Relaxed structures: Cd2ZnSe3

In Cd2ZnSe3, one Cd atom in 10 was replaced by Cu, Ga or Au. All runs used one cell of 30 atoms, in which the atoms and the lattice relaxed.

Cu substituting for Cd in Cd2ZnSe3 (Imm2), 1 in 10, relaxed in r2SCAN:
30
Lattice="-6.2422 6.2856 -2.9935 6.2426 6.2875 2.9967 8.3089 -0.0013 -5.9601" pbc="T T T"
Cd 4.067 8.341 -5.954
Cd 8.274 8.34 -5.957
Zn 8.29 0.021 -5.919
Cd 4.186 4.183 -5.935
Cd 8.307 4.182 -5.899
Se 4.341 1.981 -4.481
Se 8.14 1.977 -4.454
Se 4.146 10.581 -4.548
Se 8.326 10.571 -4.536
Se -0.011 6.452 -4.426
Se -4.185 6.299 -4.321
Se 4.145 6.274 -4.307
Se 8.336 6.289 -4.289
Cd 2.156 2.06 -3.006
Cu 6.231 2.052 -2.981
Zn 6.236 6.228 -2.967
Zn -2.055 6.316 -3.04
Zn 2.017 6.312 -3.018
Cd 2.003 10.524 -3
Zn 10.426 6.309 -2.942
Cd 6.23 10.566 -2.928
Se 6.24 4.126 -1.712
Se -2.047 4.319 -1.612
Se 2.05 4.301 -1.603
Se -2.135 8.293 -1.597
Se 2.074 8.29 -1.578
Se 6.28 8.264 -1.59
Cd 4.194 4.223 -0.06
Cd 4.186 8.35 0.012
Se 4.181 6.264 1.637

Cu substituting for Cd in Cd2ZnSe3 (Imm2), 1 in 10, relaxed in PBEsol:
30
Lattice="-6.1987 6.236 -2.9672 6.1989 6.2377 2.9704 8.2515 -0.0014 -5.9091" pbc="T T T"
Zn 8.237 0.028 -5.868
Cd 4.154 4.145 -5.882
Cd 4.043 8.276 -5.91
Cd 8.219 8.276 -5.909
Cd 8.252 4.144 -5.846
Se 4.116 10.494 -4.508
Se 8.268 10.485 -4.496
Se 4.316 1.969 -4.431
Se 8.078 1.966 -4.405
Se -0.011 6.406 -4.4
Se -4.155 6.249 -4.288
Se 4.115 6.225 -4.274
Se 8.276 6.24 -4.255
Cd 2.14 2.045 -2.984
Zn -2.037 6.262 -3.019
Zn 2.001 6.259 -2.998
Cd 1.987 10.44 -2.977
Cu 6.187 2.037 -2.949
Zn 6.19 6.177 -2.941
Zn 10.35 6.264 -2.917
Cd 6.186 10.478 -2.904
Se 6.196 4.084 -1.699
Se -2.033 4.283 -1.591
Se 2.037 4.264 -1.586
Se -2.116 8.229 -1.584
Se 2.062 8.226 -1.564
Se 6.233 8.201 -1.574
Cd 4.168 4.191 -0.059
Cd 4.155 8.286 0.014
Se 4.151 6.216 1.623

Ga substituting for Cd in Cd2ZnSe3 (Imm2), 1 in 10, relaxed in r2SCAN:
30
Lattice="-6.3015 6.3405 -2.9957 6.302 6.3432 3.0004 8.4016 -0.0019 -5.9945" pbc="T T T"
Cd 4.234 4.262 -5.998
Cd 8.397 4.277 -5.969
Cd 4.182 8.423 -5.973
Cd 8.387 8.413 -5.992
Zn 8.375 12.67 -5.972
Se 4.194 10.674 -4.574
Se 8.411 10.659 -4.573
Se 4.315 2.007 -4.522
Se 8.296 2.008 -4.517
Se -0.004 6.429 -4.409
Se -4.23 6.35 -4.325
Se 4.206 6.334 -4.34
Se 8.425 6.353 -4.315
Cd 2.122 2.079 -2.986
Ga 6.302 2.07 -2.997
Zn 6.31 6.322 -3.015
Zn 10.537 6.333 -2.987
Zn -2.118 6.361 -3.015
Zn 2.103 6.364 -3.013
Cd 2.077 10.614 -2.987
Cd 6.303 10.595 -2.979
Se 6.298 4.226 -1.673
Se -2.076 4.339 -1.62
Se 2.077 4.345 -1.612
Se 6.327 8.326 -1.594
Se -2.126 8.359 -1.597
Se 2.095 8.357 -1.595
Cd 4.19 4.263 -0.021
Cd 4.213 8.417 -0.006
Se 4.209 6.336 1.647

Ga substituting for Cd in Cd2ZnSe3 (Imm2), 1 in 10, relaxed in PBEsol:
30
Lattice="-6.2572 6.2917 -2.9714 6.2589 6.2957 2.9762 8.3439 -0.0011 -5.9474" pbc="T T T"
Cd 4.208 4.233 -5.951
Cd 8.338 4.246 -5.921
Cd 4.153 8.359 -5.926
Cd 8.33 8.351 -5.945
Zn 8.319 12.574 -5.927
Se 4.278 1.996 -4.49
Se 8.245 1.996 -4.484
Se 4.166 10.59 -4.536
Se 8.357 10.575 -4.534
Se -0.004 6.374 -4.374
Se -4.2 6.3 -4.294
Se 4.176 6.287 -4.308
Se 8.367 6.306 -4.285
Cd 2.108 2.064 -2.962
Ga 6.259 2.058 -2.972
Zn -2.103 6.312 -2.993
Zn 2.087 6.315 -2.991
Zn 6.266 6.277 -2.993
Zn 10.465 6.286 -2.968
Cd 2.066 10.53 -2.961
Cd 6.262 10.514 -2.959
Se 6.255 4.2 -1.652
Se -2.061 4.302 -1.605
Se 2.062 4.309 -1.595
Se -2.11 8.297 -1.58
Se 2.081 8.295 -1.577
Se 6.286 8.269 -1.58
Cd 4.16 4.227 -0.021
Cd 4.187 8.353 -0.007
Se 4.181 6.287 1.629

Au substituting for Cd in Cd2ZnSe3 (Imm2), 1 in 10, relaxed in r2SCAN:
30
Lattice="-6.26 6.3153 -3.0219 6.2569 6.3117 3.0208 8.3285 -0.0015 -6.0088" pbc="T T T"
Cd 4.159 4.237 -6.009
Cd 8.322 4.228 -5.997
Cd 4.096 8.376 -6.001
Cd 8.309 8.375 -6
Se 4.243 1.998 -4.613
Se 8.267 1.99 -4.592
Se 4.154 10.63 -4.607
Se 8.324 10.628 -4.604
Se -4.173 6.332 -4.363
Se -0.002 6.36 -4.364
Se 4.153 6.307 -4.346
Se 8.329 6.304 -4.346
Au 6.257 2.046 -2.98
Cd 2.137 2.066 -3.026
Zn -2.079 6.329 -3.026
Zn 2.058 6.318 -3.006
Zn 6.242 6.293 -2.993
Zn 10.419 6.318 -2.999
Cd 2.049 10.569 -3.006
Cd 6.238 10.6 -2.98
Se -2.081 4.32 -1.619
Se 2.086 4.302 -1.603
Se 6.259 4.266 -1.629
Se -2.12 8.319 -1.599
Se 2.079 8.322 -1.595
Se 6.278 8.317 -1.604
Cd 4.191 4.235 -0.009
Cd 4.184 8.379 0.007
Se 4.175 6.303 1.654
Zn 6.246 6.316 3.016

Au substituting for Cd in Cd2ZnSe3 (Imm2), 1 in 10, relaxed in PBEsol:
30
Lattice="-6.2208 6.2671 -2.9936 6.2176 6.2639 2.9935 8.2762 -0.0021 -5.9534" pbc="T T T"
Cd 4.129 4.198 -5.953
Cd 4.08 8.312 -5.952
Cd 8.275 4.187 -5.939
Cd 8.259 8.311 -5.946
Se 4.217 1.985 -4.557
Se 4.128 10.544 -4.562
Se 8.271 10.543 -4.559
Se 8.213 1.978 -4.534
Se -4.145 6.284 -4.325
Se -0.002 6.316 -4.339
Se 4.127 6.257 -4.312
Se 8.274 6.254 -4.31
Cd 2.116 2.052 -2.999
Zn 6.2 6.243 -2.968
Zn -2.061 6.277 -3.003
Zn 2.043 6.268 -2.985
Zn 10.348 6.272 -2.97
Cd 2.037 10.491 -2.978
Cd 6.198 10.511 -2.951
Au 6.21 2.04 -2.95
Se 6.22 4.225 -1.614
Se -2.066 4.284 -1.597
Se 2.074 4.267 -1.586
Se -2.1 8.26 -1.586
Se 2.067 8.261 -1.581
Se 6.233 8.254 -1.584
Zn -0.006 0.011 -0.003
Cd 4.167 4.209 -0.007
Cd 4.154 8.318 0.009
Se 4.148 6.259 1.642
